Relaxed structures: Ba4ZnCd

In Ba4ZnCd, a fraction x of the Ba atoms was replaced by Sr. Every composition used one cell of 6 atoms with 4 of these sites, and the atoms and the lattice relaxed.

Ba4ZnCd (Cmmm), relaxed in HSE12s (our DFT code):
{"group": "Cmmm", "cell": {"a": 6.046, "b": 15.439, "c": 6.043}, "sites": [["Ba", "4i", 0, 0.3701, 0], ["Ba", "4j", 0, 0.1295, 0.5], ["Cd", "2a", 0, 0, 0], ["Zn", "2c", 0, 0.5, 0.5]]}

Ba4ZnCd (Cmmm), relaxed in vdW-DF-C09 (SIESTA) (doubtful: it relaxed to a cell whose proportions differ from the given one's by over 8%):
{"group": "Cmmm", "cell": {"a": 5.817, "b": 13.299, "c": 5.823}, "sites": [["Ba", "4i", 0, 0.3627, 0], ["Ba", "4j", 0, 0.1362, 0.5], ["Cd", "2a", 0, 0, 0], ["Zn", "2c", 0, 0.5, 0.5]]}

Ba3SrZnCd (Amm2), relaxed in PBEsol (our DFT code):
{"group": "Amm2", "cell": {"a": 5.8, "b": 5.772, "c": 14.572}, "sites": [["Ba", "2a", 0, 0, 0.6339], ["Ba", "2b", 0.5, 0, 0.1305], ["Ba", "2b", 0.5, 0, 0.8683], ["Cd", "2a", 0, 0, 0.9958], ["Sr", "2a", 0, 0, 0.3717], ["Zn", "2b", 0.5, 0, 0.4999]]}

Ba3SrZnCd (Amm2), relaxed in r2SCAN+SOC (our DFT code):
{"group": "Amm2", "cell": {"a": 5.908, "b": 5.888, "c": 15.111}, "sites": [["Ba", "2a", 0, 0, 0.6317], ["Ba", "2b", 0.5, 0, 0.1284], ["Ba", "2b", 0.5, 0, 0.8701], ["Cd", "2a", 0, 0, 0.9951], ["Sr", "2a", 0, 0, 0.3748], ["Zn", "2b", 0.5, 0, 0.4998]]}

Ba2Sr2ZnCd (Amm2), relaxed in PBEsol (our DFT code):
{"group": "Amm2", "cell": {"a": 5.728, "b": 5.714, "c": 14.449}, "sites": [["Ba", "2a", 0, 0, 0.3653], ["Ba", "2b", 0.5, 0, 0.1346], ["Cd", "2a", 0, 0, 0.002], ["Sr", "2a", 0, 0, 0.6304], ["Sr", "2b", 0.5, 0, 0.8701], ["Zn", "2b", 0.5, 0, 0.4976]]}

Ba2Sr2ZnCd (Amm2), relaxed in vdW-DF3-opt1 (Quantum ESPRESSO):
{"group": "Amm2", "cell": {"a": 5.719, "b": 5.701, "c": 14.365}, "sites": [["Ba", "2a", 0, 0, 0.3639], ["Ba", "2b", 0.5, 0, 0.136], ["Cd", "2a", 0, 0, 0.0022], ["Sr", "2a", 0, 0, 0.6306], ["Sr", "2b", 0.5, 0, 0.87], ["Zn", "2b", 0.5, 0, 0.4973]]}

Ba2Sr2ZnCd (Amm2), relaxed in r2SCAN+SOC (our DFT code):
{"group": "Amm2", "cell": {"a": 5.833, "b": 5.821, "c": 14.903}, "sites": [["Ba", "2a", 0, 0, 0.3666], ["Ba", "2b", 0.5, 0, 0.1333], ["Cd", "2a", 0, 0, 0.0028], ["Sr", "2a", 0, 0, 0.6278], ["Sr", "2b", 0.5, 0, 0.8728], ["Zn", "2b", 0.5, 0, 0.4967]]}

Ba2Sr2ZnCd (Amm2), relaxed in HSE06 (our DFT code):
{"group": "Amm2", "cell": {"a": 5.913, "b": 5.877, "c": 14.967}, "sites": [["Ba", "2a", 0, 0, 0.3659], ["Ba", "2b", 0.5, 0, 0.1341], ["Cd", "2a", 0, 0, 0.003], ["Sr", "2a", 0, 0, 0.6312], ["Sr", "2b", 0.5, 0, 0.8695], ["Zn", "2b", 0.5, 0, 0.4964]]}

Ba2Sr2ZnCd (Amm2), relaxed in HSE12s (our DFT code):
{"group": "Amm2", "cell": {"a": 5.934, "b": 5.901, "c": 14.99}, "sites": [["Ba", "2a", 0, 0, 0.3657], ["Ba", "2b", 0.5, 0, 0.1342], ["Cd", "2a", 0, 0, 0.0027], ["Sr", "2a", 0, 0, 0.6317], ["Sr", "2b", 0.5, 0, 0.8689], ["Zn", "2b", 0.5, 0, 0.4968]]}

Ba2Sr2ZnCd (Amm2), relaxed in vdW-DF-C09 (SIESTA):
{"group": "Amm2", "cell": {"a": 5.638, "b": 5.623, "c": 13.737}, "sites": [["Ba", "2a", 0, 0, 0.3603], ["Ba", "2b", 0.5, 0, 0.1393], ["Cd", "2a", 0, 0, 0.0027], ["Sr", "2a", 0, 0, 0.6342], ["Sr", "2b", 0.5, 0, 0.8669], ["Zn", "2b", 0.5, 0, 0.4966]]}

BaSr3ZnCd (Amm2), relaxed in PBEsol (our DFT code):
{"group": "Amm2", "cell": {"a": 5.668, "b": 5.652, "c": 14.266}, "sites": [["Ba", "2b", 0.5, 0, 0.1362], ["Cd", "2a", 0, 0, 0.998], ["Sr", "2a", 0, 0, 0.368], ["Sr", "2a", 0, 0, 0.6333], ["Sr", "2b", 0.5, 0, 0.8681], ["Zn", "2b", 0.5, 0, 0.4964]]}

BaSr3ZnCd (Amm2), relaxed in r2SCAN+SOC (our DFT code):
{"group": "Amm2", "cell": {"a": 5.761, "b": 5.755, "c": 14.684}, "sites": [["Ba", "2b", 0.5, 0, 0.1349], ["Cd", "2a", 0, 0, 0.998], ["Sr", "2a", 0, 0, 0.3703], ["Sr", "2a", 0, 0, 0.6311], ["Sr", "2b", 0.5, 0, 0.87], ["Zn", "2b", 0.5, 0, 0.4958]]}

Sr4ZnCd (Cmmm), relaxed in PBEsol (our DFT code):
{"group": "Cmmm", "cell": {"a": 5.597, "b": 14.118, "c": 5.597}, "sites": [["Cd", "2a", 0, 0, 0], ["Sr", "4i", 0, 0.3658, 0], ["Sr", "4j", 0, 0.134, 0.5], ["Zn", "2c", 0, 0.5, 0.5]]}

Sr4ZnCd (Cmmm), relaxed in vdW-DF3-opt1 (Quantum ESPRESSO):
{"group": "Cmmm", "cell": {"a": 5.577, "b": 14.024, "c": 5.577}, "sites": [["Cd", "2a", 0, 0, 0], ["Sr", "4i", 0, 0.3652, 0], ["Sr", "4j", 0, 0.1346, 0.5], ["Zn", "2c", 0, 0.5, 0.5]]}

Sr4ZnCd (Cmmm), relaxed in r2SCAN+SOC (our DFT code):
{"group": "Cmmm", "cell": {"a": 5.687, "b": 14.48, "c": 5.689}, "sites": [["Cd", "2a", 0, 0, 0], ["Sr", "4i", 0, 0.3676, 0], ["Sr", "4j", 0, 0.1322, 0.5], ["Zn", "2c", 0, 0.5, 0.5]]}

Sr4ZnCd (Cmmm), relaxed in HSE06 (our DFT code):
{"group": "Cmmm", "cell": {"a": 5.756, "b": 14.507, "c": 5.751}, "sites": [["Cd", "2a", 0, 0, 0], ["Sr", "4i", 0, 0.3658, 0], ["Sr", "4j", 0, 0.1339, 0.5], ["Zn", "2c", 0, 0.5, 0.5]]}

Sr4ZnCd (Cmmm), relaxed in vdW-DF-C09 (SIESTA):
{"group": "Cmmm", "cell": {"a": 5.517, "b": 13.646, "c": 5.521}, "sites": [["Cd", "2a", 0, 0, 0], ["Sr", "4i", 0, 0.3626, 0], ["Sr", "4j", 0, 0.137, 0.5], ["Zn", "2c", 0, 0.5, 0.5]]}
